Tetragonal NiCu3Al from first principles

NiCu3Al was built from CoCu3Al (I4mm; itself made from Cu by substitution) by replacing Co by Ni.

How was it computed?
Structure relaxed by PBEsol in our DFT code. Relaxed separately: the machine-learned potential SevenNet-l3i5.

Computing times, on virtual CPUs of a shared AMD EPYC server
Method | k-points | One run
PBEsol (our DFT code) | 12×12×12 | 38 s on 1 CPU
SCAN+rVV10 (VASP) | 12×12×12 | not given
RPA@PBEsol (VASP) | n/a | not given
SevenNet-l3i5 | n/a | under 1 s on 1 CPU
One run is the wall time to compute the 5-atom cell from scratch, at fixed geometry with those k-points, plus any analysis of its bands, orbitals and charges, which differs between methods. The RPA's time for a cell covers about twenty starts of its program, on the primitive cell and several k-meshes, which count as one run.

A machine-learned potential finds that this structure, once disturbed, distorts and gains at least 23 meV per atom. The properties listed below are for a state with no moment on Ni. The density of states is a broadened average over interpolated bands, and can be 20% or more from the value at the Fermi level itself.

Where are the atoms?
The crystal is tetragonal (I4mm). Its primitive cell in extended XYZ format, in Å:
5
Lattice="0 -2.9477 0 -2.9477 0 0 1.4738 -1.4738 -6.7023" pbc="T T T"
Al -1.474 -1.474 -4.055
Ni 0 -2.948 -0.005
Cu 0 -2.948 -5.415
Cu 0 -2.948 -2.628
Cu -1.474 -1.474 -1.302

What is known of its stability?
At 0 K, PBEsol finds it unstable against strain. The RPA's numerical error is about 5 meV per atom in a crystal with a clear gap and 15 in one without (40 in a magnetic metal), or at times three times that, so it doesn't resolve smaller differences. Its formation energies count from magnetic elements whose own energies can be 0.1 to 0.2 eV per atom off. In RPA@PBEsol (VASP), at the PBEsol geometry and so with some strain energy, this crystal's formation energy from the elements is −0.100 eV/atom.

What does the calculation predict?
Property | Method and value
Formation energy (eV/atom) | PBEsol gives −0.103, SevenNet-l3i5 gives −0.088
Volume per atom (Å³) | PBEsol gives 11.65, SevenNet-l3i5 gives 12.15
Density of states at E_F (states/eV per atom) | PBEsol gives 0.44
Highest phonon at Γ (cm⁻¹) | PBEsol gives 305, SevenNet-l3i5 gives 280

It has no band gap in PBEsol. r2SCAN in the program VASP has no result, as it relaxes the parent to another structure. r2SCAN in our DFT code has no result, as it relaxes the parent to another structure.